Trigonal HgPbSnSe3 from first principles

HgPbSnSe3 was modelled from MgPbSnSe3 (P3m1; itself made from PbSe by substitution) by replacing Mg by Hg.

Method
PBEsol: plane-wave DFT (VASP), gave the structure
PET-MAD-S 1.6: machine-learned potential, relaxed for itself
r2SCAN: meta-GGA DFT (VASP), relaxed for itself

Computing times, on virtual CPUs of a shared Intel Xeon server
Method | k-points | One run
PBEsol (VASP) | 11×11×4 | 2.2 min on 1 CPU
r2SCAN (VASP) | 11×11×4 | 4.6 min on 6 CPUs
PET-MAD-S 1.6 | n/a | under 1 s on 1 CPU
One run is the wall time to compute the 6-atom cell from scratch, at fixed geometry with those k-points, plus any analysis of its bands, orbitals and charges, which differs between methods.

A machine-learned potential finds that this structure, once disturbed, distorts and gains at least 33 meV per atom. The density of states is a broadened average over interpolated bands, and can be 20% or more from the value at the Fermi level itself.

Properties
Property | PBEsol | PET-MAD-S 1.6 | r2SCAN
Formation energy (eV/atom) | −0.350 | −0.404 | n/a
Volume per atom (Å³) | 25.79 | 26.83 | 26.73
Density of states at E_F (states/eV per atom) | 0.16 | n/a | 0.08

It has no band gap in PBEsol.

Stability
At 0 K, PET-MAD-S 1.6 finds it unstable against strain.

Structure
The crystal is trigonal (P3m1). Its primitive cell in JSON:
{"lattice_angstrom": [[4.2044, 0.0, 0.0], [-2.1022, 3.6411, 0.0], [0.0, 0.0, 10.1079]], "species": ["Hg", "Se", "Se", "Se", "Sn", "Pb"], "fractional": [[0.6667, 0.3333, 0.3377], [0.3333, 0.6667, 0.1837], [0.0, 0.0, 0.4922], [0.6667, 0.3333, 0.8236], [0.3333, 0.6667, 0.6566], [0.0, 0.0, 0.0063]]}